Relaxed structures: Zr2NiSi

The Ni and Si atoms of Zr2NiSi were arranged in different patterns on the sites that they share. All patterns used one cell of 16 atoms with 8 of these sites, and the atoms and the lattice relaxed.

Zr2NiSi (Pmma), relaxed in r2SCAN (VASP):
{"group": "Pmma", "cell": {"a": 3.753, "b": 3.672, "c": 10.013}, "sites": [["Ni", "2f", 0.25, 0.5, 0.5737], ["Si", "2e", 0.25, 0, 0.0788], ["Zr", "2e", 0.25, 0, 0.3575], ["Zr", "2f", 0.25, 0.5, 0.8529]]}

Zr2NiSi (Pmma), relaxed in PBEsol (VASP):
{"group": "Pmma", "cell": {"a": 3.754, "b": 3.63, "c": 9.9}, "sites": [["Ni", "2e", 0.25, 0, 0.5727], ["Si", "2f", 0.25, 0.5, 0.0794], ["Zr", "2e", 0.25, 0, 0.8513], ["Zr", "2f", 0.25, 0.5, 0.3581]]}

Zr2NiSi (Pmmn), relaxed in r2SCAN (VASP):
{"group": "Pmmn", "origin": 2, "cell": {"a": 3.719, "b": 3.73, "c": 10.041}, "sites": [["Ni", "2a", 0.25, 0.25, 0.6696], ["Si", "2b", 0.25, 0.75, 0.1798], ["Zr", "2a", 0.25, 0.25, 0.3922], ["Zr", "2b", 0.25, 0.75, 0.8972]]}

Zr2NiSi (Pmmn), relaxed in PBEsol (VASP):
{"group": "Pmmn", "origin": 2, "cell": {"a": 3.676, "b": 3.719, "c": 9.955}, "sites": [["Ni", "2b", 0.25, 0.75, 0.8306], ["Si", "2a", 0.25, 0.25, 0.6791], ["Zr", "2a", 0.25, 0.25, 0.3972], ["Zr", "2b", 0.25, 0.75, 0.1069]]}

Zr2NiSi (Amm2), relaxed in r2SCAN (VASP):
{"group": "Amm2", "cell": {"a": 3.765, "b": 3.705, "c": 9.994}, "sites": [["Ni", "2a", 0, 0, 0.5682], ["Si", "2b", 0.5, 0, 0.4242], ["Zr", "2a", 0, 0, 0.8517], ["Zr", "2b", 0.5, 0, 0.142]]}

Zr2NiSi (Amm2), relaxed in PBEsol (VASP):
{"group": "Amm2", "cell": {"a": 3.76, "b": 3.648, "c": 9.917}, "sites": [["Ni", "2a", 0, 0, 0.5679], ["Si", "2b", 0.5, 0, 0.4239], ["Zr", "2a", 0, 0, 0.8509], ["Zr", "2b", 0.5, 0, 0.1433]]}

Zr2NiSi (P-1), relaxed in r2SCAN (VASP):
{"group": "P-1", "cell": {"a": 5.232, "b": 5.341, "c": 5.342, "alpha": 90.73, "beta": 104.62, "gamma": 105.0}, "sites": [["Ni", "2i", 0.3452, 0.5903, 0.8279], ["Si", "2i", 0.3515, 0.0925, 0.3354], ["Zr", "2i", 0.2028, 0.5487, 0.2918], ["Zr", "2i", 0.2195, 0.0645, 0.8062]]}

Zr2NiSi (P-1), relaxed in PBEsol (VASP):
{"group": "P-1", "cell": {"a": 5.186, "b": 5.299, "c": 5.303, "alpha": 91.26, "beta": 104.94, "gamma": 104.31}, "sites": [["Ni", "2i", 0.1528, 0.6717, 0.9106], ["Si", "2i", 0.15, 0.1641, 0.4083], ["Zr", "2i", 0.2824, 0.6933, 0.4368], ["Zr", "2i", 0.2977, 0.2084, 0.9516]]}
